Relaxed structures: Ba3Fe2O5Te

In Ba3Fe2O5Te, one O atom in 15 (site 2 of 2) was replaced by N or P. All runs used one cell of 33 atoms, in which the atoms and the lattice relaxed.

Ba3Fe2O5Te (P4/mmm), spin-polarized, not the ground state, relaxed in r2SCAN:
{"group": "P4/mmm", "cell": {"a": 4.062, "c": 12.091}, "sites": [["Ba", "1a", 0, 0, 0], ["Ba", "2g", 0, 0, 0.3248], ["Fe", "2h", 0.5, 0.5, 0.1573], ["O", "1c", 0.5, 0.5, 0], ["O", "4i", 0, 0.5, 0.1804], ["Te", "1d", 0.5, 0.5, 0.5]]}

N substituting for O (site 2 of 2) in Ba3Fe2O5Te (P4/mmm), 1 in 15, spin-polarized, not the ground state, relaxed in r2SCAN:
33
Lattice="3.9848 4.1243 0 -7.9649 4.12 0 0 0 12.2036" pbc="T T T"
Ba -3.982 4.121 0.032
Ba -0.002 4.136 0.005
Ba -3.976 8.231 0.005
Fe -1.899 2.06 1.916
Fe 1.9 2.063 1.916
Fe -1.989 6.184 1.908
N 0.001 2.061 2.147
O -2.012 4.017 2.152
O 1.993 4.124 2.181
O -5.951 4.226 2.152
O -3.906 6.202 2.245
O -0.073 6.165 2.245
Ba -3.982 4.121 3.921
Ba -0.006 4.143 3.941
Ba -3.972 8.224 3.941
Te -1.992 2.059 6.104
Te 1.993 2.064 6.104
Te -1.989 6.184 6.117
Ba 0.005 0.009 8.271
Ba -3.982 4.121 8.274
Ba -0.003 4.114 8.271
O -3.947 6.198 9.945
O -0.032 6.169 9.945
O 0.001 2.061 9.98
O 1.993 4.124 10.018
O -2.004 4.062 10.055
O -5.96 4.18 10.055
Fe -1.993 2.066 10.31
Fe -5.97 6.177 10.31
Fe -1.989 6.184 10.3
O -2.046 2.025 12.196
O -5.917 6.218 12.196
O -1.989 6.184 12.199

N substituting for O (site 2 of 2) in Ba3Fe2O5Te (P4/mmm), 1 in 15, spin-polarized, not the ground state, relaxed in PBEsol:
33
Lattice="3.8949 4.0201 0 -7.7913 4.0216 0 0 0 12.0479" pbc="T T T"
O -1.947 2.01 0.012
O 1.947 2.011 0.012
Ba -3.896 4.021 0.032
Ba 0.005 4.062 -0.001
O -1.948 6.031 -0.001
Ba -3.902 8 -0.001
Fe -1.808 2.015 1.869
Fe 1.807 2.005 1.869
Fe -1.948 6.031 1.893
N 0 2.01 2.12
O -1.935 3.95 2.108
O 1.947 4.02 2.08
O -5.857 4.093 2.108
O -3.851 6.018 2.143
O -0.046 6.044 2.143
Ba -3.896 4.021 3.846
Ba 0.016 4.07 3.872
Ba -3.913 7.992 3.872
Te -1.93 2.022 6.034
Te 1.929 1.999 6.034
Te -1.948 6.031 6.04
Ba -3.896 4.021 8.181
Ba 0.009 4.027 8.18
Ba 3.885 4.014 8.18
O -3.891 2.015 9.907
O 0 2.01 9.902
O -5.848 4.034 9.93
O -1.943 4.008 9.93
O -3.9 6.028 9.907
O 1.947 4.02 9.956
Fe -1.948 6.031 10.149
Fe -1.937 2.019 10.169
Fe 1.937 2.002 10.169

P substituting for O (site 2 of 2) in Ba3Fe2O5Te (P4/mmm), 1 in 15, spin-polarized, not the ground state, relaxed in r2SCAN:
33
Lattice="4.2161 4.0133 0 -8.4312 4.012 0 0 0 12.292" pbc="T T T"
Fe -2.255 1.972 1.936
Fe -2.107 6.019 1.883
Fe -6.176 6.053 1.936
P 0 2.006 2.115
O -2.242 3.9 2.221
O -6.189 4.124 2.221
O -0.18 5.942 2.222
O -4.035 6.096 2.222
O 2.108 4.013 2.306
Ba -4.215 4.012 3.947
Ba -0.03 4.158 4.157
Ba -4.185 7.88 4.157
Te -2.097 2.018 6.184
Te 2.097 1.995 6.184
Te -2.107 6.019 6.213
Ba -8.417 4.016 8.336
Ba -4.215 4.012 8.35
Ba -0.013 4.009 8.336
O -2.138 3.892 10.04
O 2.108 4.013 9.984
O -6.292 4.133 10.04
O -4.013 6.047 10.032
O -0.202 5.991 10.032
O 0 2.006 10.185
Fe -2.107 6.019 10.339
Fe -2.03 1.987 10.398
Fe 2.03 2.025 10.398
O -2.276 1.938 12.247
Ba -4.215 4.012 12.24
Ba -0.034 4.094 12.156
O -6.155 6.087 12.247
Ba -4.181 7.944 12.156
O -2.107 6.019 12.268

P substituting for O (site 2 of 2) in Ba3Fe2O5Te (P4/mmm), 1 in 15, spin-polarized, not the ground state, relaxed in PBEsol (doubtful):
33
Lattice="3.9968 3.9931 0 -8.01 4.0099 0 0 0 12.0713" pbc="T T T"
Fe -2.097 2.002 1.824
Fe -5.918 6.006 1.824
Fe -2.009 6.001 1.872
O -5.941 4.001 2.085
O -2.074 4.008 2.085
O 1.996 3.996 2.064
O -3.957 6.028 2.145
O -0.061 5.974 2.145
P -0.003 1.999 2.267
Ba -4.008 4.004 3.853
Ba 0.003 4.224 4.093
Ba -4.022 7.778 4.093
Te -1.96 2.043 6.075
Te 1.955 1.956 6.075
Te -2.009 6.001 6.135
Ba -4.008 4.004 8.179
Ba 0.016 3.999 8.199
Ba 3.975 3.992 8.199
O -4.001 2.01 9.914
O -0.003 1.999 9.94
O -6.018 4.011 9.922
O -1.998 3.997 9.922
O -4.014 5.998 9.914
O 1.996 3.996 9.963
Fe -2.009 6.001 10.135
Fe -1.999 2.011 10.164
Fe -6.016 5.998 10.164
O -2.051 2.017 12.046
Ba -4.008 4.004 12.034
Ba -0.024 4.056 11.987
O -5.965 5.992 12.046
O -2.009 6.001 12.039
Ba -3.994 7.946 11.987
